Relaxed structures: ZrZnP

A uniaxial stress strained ZrZnP along [0001]. Positive strain is tensile. Indices refer to the conventional cell of the ordered crystal (P-62m). The atoms and the rest of the lattice relaxed, so that the only stress is the imposed one.

ZrZnP (P-62m), -1.2% uniaxial strain along [0001], relaxed in PBE (GPAW):
{"group": "P-62m", "cell": {"a": 6.77, "c": 3.658}, "sites": [["P", "1b", 0, 0, 0.5], ["P", "2c", "1/3", "2/3", 0], ["Zn", "3f", 0, 0.2625, 0], ["Zr", "3g", 0, 0.6141, 0.5]]}

ZrZnP (P-62m), +1.2% uniaxial strain along [0001], relaxed in PBE (GPAW):
{"group": "P-62m", "cell": {"a": 6.714, "c": 3.747}, "sites": [["P", "1b", 0, 0, 0.5], ["P", "2c", "1/3", "2/3", 0], ["Zn", "3f", 0, 0.2612, 0], ["Zr", "3g", 0, 0.6141, 0.5]]}

ZrZnP (P-62m), +2.4% uniaxial strain along [0001], relaxed in PBE (GPAW):
{"group": "P31m", "cell": {"a": 6.687, "c": 3.792}, "sites": [["P", "1a", 0, 0, 0.5001], ["P", "2b", "1/3", "2/3", 0.9999], ["Zn", "3c", 0, 0.2603, 0], ["Zr", "3c", 0, 0.614, 0.5]]}

ZrZnP (P-62m), +2.4% uniaxial strain along [0001], other dimensions held, relaxed in PBE (GPAW):
{"group": "P31m", "cell": {"a": 6.741, "c": 3.792}, "sites": [["P", "1a", 0, 0, 0.4997], ["P", "2b", "1/3", "2/3", 0.0001], ["Zn", "3c", 0, 0.261, 0], ["Zr", "3c", 0, 0.615, 0.5]]}
